Relaxed structures: Ga3AlP3As

In Ga3AlP3As, every P atom was replaced by N or Sb. Each began in the structure of Ga3AlP3As, and the atoms and the lattice relaxed within its symmetry.

Ga3AlP3As (Cm), relaxed in r2SCAN (our DFT code):
{"group": "Cm", "cell": {"a": 12.925, "b": 3.897, "c": 6.75, "beta": 100.04}, "sites": [["Al", "2a", 0.2512, 0.5, 0.2497], ["As", "2a", 0.4369, 0, 0.8121], ["Ga", "2a", 0.0013, 0.5, 0.4937], ["Ga", "2a", 0.0026, 0, 0.0078], ["Ga", "2a", 0.2449, 0, 0.7487], ["P", "2a", 0.1868, 0.5, 0.5599], ["P", "2a", 0.1885, 0, 0.0651], ["P", "2a", 0.4378, 0.5, 0.3129]]}

Ga3AlP3As (Cm), relaxed in LDA (CP2K):
{"group": "Cm", "cell": {"a": 12.813, "b": 3.863, "c": 6.692, "beta": 100.04}, "sites": [["Al", "2a", 0.2487, 0, 0.7503], ["As", "2a", 0.0631, 0.5, 0.188], ["Ga", "2a", 0.2554, 0.5, 0.2514], ["Ga", "2a", 0.4974, 0.5, 0.9918], ["Ga", "2a", 0.4986, 0, 0.5065], ["P", "2a", 0.0622, 0, 0.6869], ["P", "2a", 0.3114, 0.5, 0.9347], ["P", "2a", 0.3132, 0, 0.4403]]}

Ga3AlN3As (Cm), relaxed in r2SCAN (our DFT code):
{"group": "Cm", "cell": {"a": 11.138, "b": 3.365, "c": 5.851, "beta": 100.43}, "sites": [["Al", "2a", 0.2429, 0, 0.7486], ["As", "2a", 0.0646, 0.5, 0.1886], ["Ga", "2a", 0.2783, 0.5, 0.2612], ["Ga", "2a", 0.4796, 0.5, 0.9478], ["Ga", "2a", 0.4983, 0, 0.5393], ["N", "2a", 0.0663, 0, 0.6885], ["N", "2a", 0.3013, 0.5, 0.9126], ["N", "2a", 0.3188, 0, 0.4633]]}

Ga3AlN3As (Cm), relaxed in PBEsol (Quantum ESPRESSO):
{"group": "Cm", "cell": {"a": 11.157, "b": 3.352, "c": 5.866, "beta": 100.25}, "sites": [["Al", "2a", 0.2427, 0, 0.7487], ["As", "2a", 0.0653, 0.5, 0.1895], ["Ga", "2a", 0.2798, 0.5, 0.2614], ["Ga", "2a", 0.4785, 0.5, 0.9459], ["Ga", "2a", 0.4978, 0, 0.5397], ["N", "2a", 0.0663, 0, 0.6884], ["N", "2a", 0.3009, 0.5, 0.913], ["N", "2a", 0.3187, 0, 0.4634]]}

Ga3AlN3As (Cm), relaxed in LDA (CP2K):
{"group": "Cm", "cell": {"a": 11.084, "b": 3.331, "c": 5.83, "beta": 100.23}, "sites": [["Al", "2a", 0.2427, 0, 0.7486], ["As", "2a", 0.0651, 0.5, 0.1895], ["Ga", "2a", 0.2792, 0.5, 0.2609], ["Ga", "2a", 0.479, 0.5, 0.947], ["Ga", "2a", 0.4979, 0, 0.5394], ["N", "2a", 0.0666, 0, 0.6887], ["N", "2a", 0.3009, 0.5, 0.9125], ["N", "2a", 0.3185, 0, 0.4633]]}

Ga3AlSb3As (Cm), relaxed in r2SCAN (our DFT code):
{"group": "Cm", "cell": {"a": 14.132, "b": 4.268, "c": 7.392, "beta": 100.04}, "sites": [["Al", "2a", 0.2531, 0, 0.751], ["As", "2a", 0.0624, 0.5, 0.187], ["Ga", "2a", 0.0019, 0.5, 0.4848], ["Ga", "2a", 0.005, 0, 0.0156], ["Ga", "2a", 0.2399, 0.5, 0.2483], ["Sb", "2a", 0.0622, 0, 0.6867], ["Sb", "2a", 0.311, 0, 0.431], ["Sb", "2a", 0.3144, 0.5, 0.9456]]}

Ga3AlSb3As (Cm), relaxed in PBEsol (Quantum ESPRESSO):
{"group": "Cm", "cell": {"a": 14.08, "b": 4.253, "c": 7.366, "beta": 100.06}, "sites": [["Al", "2a", 0.2531, 0, 0.7509], ["As", "2a", 0.0622, 0.5, 0.1866], ["Ga", "2a", 0.0021, 0.5, 0.4849], ["Ga", "2a", 0.005, 0, 0.0155], ["Ga", "2a", 0.2399, 0.5, 0.2484], ["Sb", "2a", 0.062, 0, 0.6868], ["Sb", "2a", 0.3112, 0, 0.4309], ["Sb", "2a", 0.3145, 0.5, 0.9459]]}

Ga3AlSb3As (Cm), relaxed in LDA (CP2K):
{"group": "Cm", "cell": {"a": 13.969, "b": 4.221, "c": 7.307, "beta": 100.07}, "sites": [["Al", "2a", 0.253, 0, 0.7508], ["As", "2a", 0.0622, 0.5, 0.1869], ["Ga", "2a", 0.002, 0.5, 0.4855], ["Ga", "2a", 0.005, 0, 0.0153], ["Ga", "2a", 0.2402, 0.5, 0.2482], ["Sb", "2a", 0.0622, 0, 0.6869], ["Sb", "2a", 0.3111, 0, 0.4311], ["Sb", "2a", 0.3144, 0.5, 0.9452]]}
